Relaxed structures: Mg2SSe

In Mg2SSe, one S atom in 8 (site 1 of 2) was replaced by As or Bi. All runs used one cell of 32 atoms, in which the atoms and the lattice relaxed.

Mg2SSe (P3m1), relaxed in r2SCAN (VASP):
{"group": "P3m1", "cell": {"a": 4.105, "c": 13.335}, "sites": [["Mg", "1a", 0, 0, 0.0005], ["Mg", "1a", 0, 0, 0.501], ["Mg", "1b", "1/3", "2/3", 0.261], ["Mg", "1c", "2/3", "1/3", 0.739], ["S", "1a", 0, 0, 0.3171], ["S", "1c", "2/3", "1/3", 0.5557], ["Se", "1a", 0, 0, 0.8075], ["Se", "1b", "1/3", "2/3", 0.0681]]}

As substituting for S (site 1 of 2) in Mg2SSe (P3m1), 1 in 8, spin-polarized, relaxed in r2SCAN (VASP):
{"group": "P3m1", "cell": {"a": 8.288, "c": 13.275}, "sites": [["As", "1a", 0, 0, 0.4557], ["Mg", "1a", 0, 0, 0.2505], ["Mg", "1b", "1/3", "2/3", 0.4984], ["Mg", "1b", "1/3", "2/3", 0.998], ["Mg", "1c", "2/3", "1/3", 0.7413], ["Mg", "3d", 0.0016, 0.5008, 0.2611], ["Mg", "3d", 0.1667, 0.3335, 0.7372], ["Mg", "3d", 0.3325, 0.1662, 0.9974], ["Mg", "3d", 0.3475, 0.1737, 0.499], ["S", "1b", "1/3", "2/3", 0.6834], ["S", "3d", 0.0011, 0.5006, 0.4442], ["S", "3d", 0.3354, 0.1677, 0.6854], ["Se", "1b", "1/3", "2/3", 0.1923], ["Se", "1c", "2/3", "1/3", 0.9346], ["Se", "3d", 0.1668, 0.3337, 0.932], ["Se", "3d", 0.3357, 0.1679, 0.1924]]}

As substituting for S (site 1 of 2) in Mg2SSe (P3m1), 1 in 8, spin-polarized, relaxed in PBE (VASP):
{"group": "P3m1", "cell": {"a": 8.352, "c": 13.382}, "sites": [["As", "1a", 0, 0, 0.4545], ["Mg", "1a", 0, 0, 0.2516], ["Mg", "1b", "1/3", "2/3", 0.4986], ["Mg", "1b", "1/3", "2/3", 0.9981], ["Mg", "1c", "2/3", "1/3", 0.7407], ["Mg", "3d", 0.0017, 0.5008, 0.2619], ["Mg", "3d", 0.1667, 0.3334, 0.7366], ["Mg", "3d", 0.3323, 0.1662, 0.9974], ["Mg", "3d", 0.347, 0.1735, 0.4988], ["S", "1b", "1/3", "2/3", 0.6834], ["S", "3d", 0.0013, 0.5006, 0.4447], ["S", "3d", 0.3353, 0.1677, 0.6852], ["Se", "1b", "1/3", "2/3", 0.1927], ["Se", "1c", "2/3", "1/3", 0.9342], ["Se", "3d", 0.1669, 0.3337, 0.9316], ["Se", "3d", 0.3361, 0.1681, 0.1925]]}

Bi substituting for S (site 1 of 2) in Mg2SSe (P3m1), 1 in 8, spin-polarized, relaxed in r2SCAN (VASP):
{"group": "P3m1", "cell": {"a": 8.26, "c": 13.6}, "sites": [["Bi", "1a", 0, 0, 0.4307], ["Mg", "1a", 0, 0, 0.2287], ["Mg", "1b", "1/3", "2/3", 0.004], ["Mg", "1b", "1/3", "2/3", 0.4996], ["Mg", "1c", "2/3", "1/3", 0.7475], ["Mg", "3d", 0.168, 0.336, 0.7414], ["Mg", "3d", 0.335, 0.1675, 0.9952], ["Mg", "3d", 0.3595, 0.1797, 0.5121], ["Mg", "3d", 0.5013, 0.0026, 0.2608], ["S", "1b", "1/3", "2/3", 0.6815], ["S", "3d", 0.338, 0.169, 0.6911], ["S", "3d", 0.5007, 0.0014, 0.4441], ["Se", "1b", "1/3", "2/3", 0.1959], ["Se", "1c", "2/3", "1/3", 0.9323], ["Se", "3d", 0.1681, 0.3362, 0.9317], ["Se", "3d", 0.344, 0.172, 0.1835]]}

Bi substituting for S (site 1 of 2) in Mg2SSe (P3m1), 1 in 8, spin-polarized, relaxed in PBE (VASP):
{"group": "P3m1", "cell": {"a": 8.323, "c": 13.715}, "sites": [["Bi", "1a", 0, 0, 0.4299], ["Mg", "1a", 0, 0, 0.2278], ["Mg", "1b", "1/3", "2/3", 0.0038], ["Mg", "1b", "1/3", "2/3", 0.5003], ["Mg", "1c", "2/3", "1/3", 0.7471], ["Mg", "3d", 0.1679, 0.3359, 0.7411], ["Mg", "3d", 0.3351, 0.1676, 0.9952], ["Mg", "3d", 0.3593, 0.1796, 0.5123], ["Mg", "3d", 0.5011, 0.0021, 0.2615], ["S", "1b", "1/3", "2/3", 0.6817], ["S", "3d", 0.3378, 0.1689, 0.691], ["S", "3d", 0.5004, 0.0008, 0.4444], ["Se", "1b", "1/3", "2/3", 0.1958], ["Se", "1c", "2/3", "1/3", 0.9319], ["Se", "3d", 0.168, 0.3361, 0.9315], ["Se", "3d", 0.3447, 0.1723, 0.1836]]}
